Relaxed structures: WMo3SeTe7

A uniaxial stress strained WMo3SeTe7 along [11-20]. Positive strain is tensile. The atoms and the rest of the lattice relaxed, so that the only stress is the imposed one.

WMo3SeTe7 (P3m1), -3% uniaxial strain along [11-20], relaxed in rev-vdW-DF2 (VASP):
{"group": "Cm", "cell": {"a": 6.107, "b": 3.4, "c": 28.053, "beta": 90.01}, "sites": [["Mo", "2a", 0.3328, 0, 0.1236], ["Mo", "2a", 0.3341, 0, 0.6316], ["Mo", "2a", 0.4991, 0.5, 0.8706], ["Se", "2a", 0.0033, 0, 0.689], ["Te", "2a", 0.0022, 0, 0.0579], ["Te", "2a", 0.0025, 0, 0.1893], ["Te", "2a", 0.0033, 0, 0.5655], ["Te", "2a", 0.3296, 0, 0.8048], ["Te", "2a", 0.3296, 0, 0.9362], ["Te", "2a", 0.3313, 0, 0.4432], ["Te", "2a", 0.3313, 0, 0.3111], ["W", "2a", 0.0009, 0, 0.3772]]}

WMo3SeTe7 (P3m1), -1.5% uniaxial strain along [11-20], relaxed in rev-vdW-DF2 (VASP):
{"group": "Cm", "cell": {"a": 6.09, "b": 3.453, "c": 27.966, "beta": 90.0}, "sites": [["Mo", "2a", 0.3334, 0, 0.6316], ["Mo", "2a", 0.3336, 0, 0.1236], ["Mo", "2a", 0.4998, 0.5, 0.8705], ["Se", "2a", 0.0014, 0, 0.6889], ["Te", "2a", 0.0014, 0, 0.5656], ["Te", "2a", 0.0017, 0, 0.058], ["Te", "2a", 0.0017, 0, 0.1891], ["Te", "2a", 0.3317, 0, 0.8048], ["Te", "2a", 0.3317, 0, 0.936], ["Te", "2a", 0.3318, 0, 0.3113], ["Te", "2a", 0.3318, 0, 0.4432], ["W", "2a", 0.5, 0.5, 0.3773]]}

WMo3SeTe7 (P3m1), +1.5% uniaxial strain along [11-20], relaxed in rev-vdW-DF2 (VASP):
{"group": "Cm", "cell": {"a": 6.051, "b": 3.558, "c": 27.804, "beta": 90.0}, "sites": [["Mo", "2a", 0.1668, 0.5, 0.1236], ["Mo", "2a", 0.1673, 0.5, 0.6316], ["Mo", "2a", 0.4996, 0.5, 0.8705], ["Se", "2a", 0.0019, 0, 0.6888], ["Te", "2a", 0.0016, 0, 0.0581], ["Te", "2a", 0.0016, 0, 0.189], ["Te", "2a", 0.0019, 0, 0.5657], ["Te", "2a", 0.1647, 0.5, 0.8051], ["Te", "2a", 0.1648, 0.5, 0.9359], ["Te", "2a", 0.1649, 0.5, 0.3115], ["Te", "2a", 0.165, 0.5, 0.4429], ["W", "2a", 0.4998, 0.5, 0.3772]]}

WMo3SeTe7 (P3m1), +3% uniaxial strain along [11-20], relaxed in rev-vdW-DF2 (VASP):
{"group": "Cm", "cell": {"a": 6.029, "b": 3.611, "c": 27.72, "beta": 90.01}, "sites": [["Mo", "2a", 0.1667, 0.5, 0.1236], ["Mo", "2a", 0.1679, 0.5, 0.6316], ["Mo", "2a", 0.4992, 0.5, 0.8706], ["Se", "2a", 0.0039, 0, 0.6887], ["Te", "2a", 0.003, 0, 0.0582], ["Te", "2a", 0.0032, 0, 0.1889], ["Te", "2a", 0.0039, 0, 0.5658], ["Te", "2a", 0.1628, 0.5, 0.8052], ["Te", "2a", 0.1629, 0.5, 0.9359], ["Te", "2a", 0.1633, 0.5, 0.3116], ["Te", "2a", 0.1635, 0.5, 0.4428], ["W", "2a", 0.4999, 0.5, 0.3772]]}

WMo3SeTe7 (P3m1), +3% uniaxial strain along [11-20], other dimensions held, relaxed in rev-vdW-DF2 (VASP):
{"group": "Cm", "cell": {"a": 6.072, "b": 3.611, "c": 27.883, "beta": 90.0}, "sites": [["Mo", "2a", 0.167, 0.5, 0.1237], ["Mo", "2a", 0.1674, 0.5, 0.6315], ["Mo", "2a", 0.4996, 0.5, 0.8706], ["Se", "2a", 0.0028, 0, 0.6882], ["Te", "2a", 0.0027, 0, 0.0588], ["Te", "2a", 0.0027, 0, 0.1884], ["Te", "2a", 0.0029, 0, 0.5662], ["Te", "2a", 0.1638, 0.5, 0.4423], ["Te", "2a", 0.1638, 0.5, 0.9354], ["Te", "2a", 0.1638, 0.5, 0.8057], ["Te", "2a", 0.1638, 0.5, 0.3121], ["W", "2a", 0.4996, 0.5, 0.3772]]}
